Relaxed structures: TiO2

The amount of H in strained TiO2 was varied, by putting it in place of one O atom in cells of 48, 24 and 12 atoms. In each cell the atoms and the lattice normal to the strained plane relaxed.

TiO2 (Pnnm), under -1.5% of biaxial strain in the (100) plane, relaxed in PBE (our DFT code):
{"group": "Pnnm", "cell": {"a": 4.574, "b": 4.729, "c": 2.919}, "sites": [["O", "4g", 0.2026, 0.8116, 0], ["Ti", "2b", 0, 0, 0.5]]}

TiO2 (Pnnm), under -1.5% of biaxial strain in the (100) plane, relaxed in PBE+U (Quantum ESPRESSO):
{"group": "Pnnm", "cell": {"a": 4.574, "b": 4.757, "c": 2.919}, "sites": [["O", "4g", 0.204, 0.8127, 0], ["Ti", "2b", 0, 0, 0.5]]}

H substituting for O in TiO2 (Pnnm), under -1.5% of biaxial strain in the (100) plane, 3.12% H, spin-polarized, relaxed in PBE (our DFT code):
48
Lattice="-4.5894 -5.8387 4.7525 -4.5583 5.8387 -4.7224 4.5894 -5.8387 -4.7525" pbc="T T T"
O -1.347 -1.46 -7.974
O -1.314 1.479 -8.011
Ti -2.176 0.076 -7.185
Ti 2.295 -2.918 -7.108
O -0.942 -2.912 -5.629
O -0.942 -0.007 -5.629
Ti -0.007 -4.381 -4.72
Ti -0.013 -1.46 -4.727
Ti -4.562 4.379 -4.713
Ti -4.652 -1.46 -4.611
O -3.612 -2.904 -3.857
O -3.612 -0.015 -3.857
O -3.638 -5.832 -3.832
O 0.939 -5.845 -3.817
O 0.939 -2.917 -3.839
O -3.638 2.913 -3.832
O -1.363 -7.298 -3.266
O -1.35 -4.378 -3.256
O -5.904 1.44 -3.259
O -1.35 1.459 -3.256
O -5.921 -1.46 -3.236
O -1.342 -1.46 -3.243
Ti -2.294 -5.84 -2.355
Ti 2.256 -2.906 -2.351
Ti -6.765 2.843 -2.433
Ti -2.282 -2.918 -2.341
Ti -2.282 -0.001 -2.341
O -3.218 -7.298 -1.458
H 1.4 -7.298 -1.511
O -3.216 -4.381 -1.455
O 1.368 -4.399 -1.489
O -3.218 -1.46 -1.458
O -3.216 1.462 -1.455
O -0.892 -8.734 -0.914
O -0.892 -5.862 -0.914
O -5.507 -2.92 -0.873
O -0.926 -2.925 -0.883
O -5.507 0.001 -0.873
O -0.926 0.005 -0.883
Ti 0.058 -10.201 -0.061
Ti 0.058 -4.396 -0.061
Ti -4.597 -4.377 0.033
Ti -4.591 -1.46 0.038
O -3.651 -5.841 0.913
O -3.65 -2.913 0.936
Ti -2.333 -5.852 2.401
O -3.249 -7.298 3.294
O -3.221 -4.359 3.263

H substituting for O in TiO2 (Pnnm), under -1.5% of biaxial strain in the (100) plane, 6.25% H, spin-polarized, relaxed in PBE (our DFT code):
24
Lattice="-4.5421 0 -4.721 -4.6056 0 4.7823 4.5739 5.8387 -0.0306" pbc="T T T"
O -1.366 4.379 -3.218
Ti -2.233 2.809 -2.399
O -3.215 1.455 -1.46
H -3.192 4.379 -1.477
O 1.35 4.379 -1.479
O -5.478 2.944 -0.873
O -0.958 2.922 -0.885
O -0.958 5.836 -0.885
O 3.67 5.814 -0.934
Ti -4.53 1.462 -0.018
Ti 0.044 1.457 -0.048
Ti -0.026 4.379 0.02
Ti -4.695 4.379 0.173
O -3.636 2.935 0.902
O 0.92 2.921 0.912
O -3.636 5.823 0.902
O 0.92 5.837 0.912
O -1.354 1.45 1.481
O -5.928 1.47 1.512
O -1.357 4.379 1.484
Ti -2.265 0.111 2.353
Ti -2.302 2.967 2.396
Ti -2.302 5.791 2.396
O -3.246 1.465 3.292

H substituting for O in TiO2 (Pnnm), under -1.5% of biaxial strain in the (100) plane, 12.5% H, spin-polarized, relaxed in PBE (our DFT code):
12
Lattice="-4.5741 -2.9193 0.0819 4.5741 -2.9193 -0.0819 -0.0848 2.9193 4.8109" pbc="T T T"
Ti -0.161 -1.46 0.202
O 0.925 -2.918 0.882
O -3.649 -2.921 0.964
O 3.226 -1.46 1.4
O -1.375 -1.46 1.562
Ti 2.287 -2.831 2.35
Ti 2.287 -0.088 2.35
H -3.225 -1.46 3.285
O 1.236 -1.46 3.274
O 3.552 -0.024 3.847
O -1.022 0.024 3.929
Ti -0.016 -1.46 4.739

H substituting for O in TiO2 (Pnnm), under -1.5% of biaxial strain in the (100) plane, 12.5% H, spin-polarized, relaxed in PBE+U (Quantum ESPRESSO):
12
Lattice="-4.5741 -2.9193 0.0806 4.5741 -2.9193 -0.0806 -0.0827 2.9193 4.8536" pbc="T T T"
Ti -0.175 -1.46 0.2
O 0.931 -2.903 0.876
O -3.643 -2.935 0.957
O 3.265 -1.46 1.416
O -1.378 -1.46 1.578
Ti 2.277 -2.825 2.364
Ti 2.277 -0.094 2.364
H -3.221 -1.46 3.3
O 1.235 -1.46 3.327
O 3.559 -0.022 3.891
O -1.015 0.022 3.972
Ti -0.032 -1.46 4.795
